Cubic Ca3SnSe4 from first principles

This crystal was built from SnSe (Fm-3m) by replacing 75% of the Sn by Ca in an ordered pattern.

r2SCAN: meta-GGA DFT (VASP), gave the structure
HSE06: hybrid DFT (VASP), relaxed for itself
PBEsol: plane-wave DFT (VASP), relaxed for itself
PET-MAD-S 1.6: machine-learned potential, relaxed for itself

Computing times, on virtual CPUs of a shared Intel Xeon server
Method | k-points | One run
r2SCAN (VASP) | 5×5×5 | not given
r2SCAN (GPAW) | 5×5×5 | 18 min on 2 CPUs
PBEsol (VASP) | 5×5×5 | not given
HSE06 (VASP) | 3×3×3 | not given
PET-MAD-S 1.6 | n/a | under 1 s on 1 CPU
One run is the wall time to compute the 8-atom cell from scratch, at fixed geometry with those k-points, plus any analysis of its bands, orbitals and charges, which differs between methods. Semilocal runs correct the energies, forces and stresses of HSE06 (VASP) for a coarse k-mesh, and a single run's time leaves them out.

The HSE06 k-mesh is coarse, which can put its gap about 0.1 eV off.

The crystal is cubic (Pm-3m). Its primitive cell in fractional coordinates:
a, b, c = 5.966, 5.966, 5.966 Å; α, β, γ = 90°, 90°, 90°
Se 0.5 0.5 0.5
Se 0.5 0 0
Se 0 0.5 0
Se 0 0 0.5
Ca 0 0 0
Ca 0 0.5 0.5
Ca 0.5 0.5 0
Sn 0.5 0 0.5

Ca has 6 Se at 2.98 Å; Sn has 6 Se at 2.98 Å.

At 0 K, PBEsol finds no imaginary vibration at the zone centre, though PET-MAD-S 1.6 finds it unstable, with imaginary vibration at the zone centre (down to 33i cm⁻¹).

Property | r2SCAN | HSE06 | PBEsol | PET-MAD-S 1.6
Band gap (eV) | 0.29 | 0.38 | 0.09 | n/a
Formation energy (eV/atom) | −1.846 | −1.759 | −1.649 | −1.845
Volume per atom (Å³) | 26.54 | 26.57 | 25.66 | 26.50
Bulk modulus (GPa) | 53 | n/a | 54 | 54
Harmonic-mean electron mass (m_e) | n/a | 0.072 | n/a | n/a
Harmonic-mean hole mass (m_e) | n/a | 0.03 | n/a | n/a
Shear modulus (GPa) | 33 | n/a | 31 | 33
Debye temperature from elasticity (K) | 304 | n/a | 297 | 304

The r2SCAN gap is so narrow that the bands may be crossed or inverted.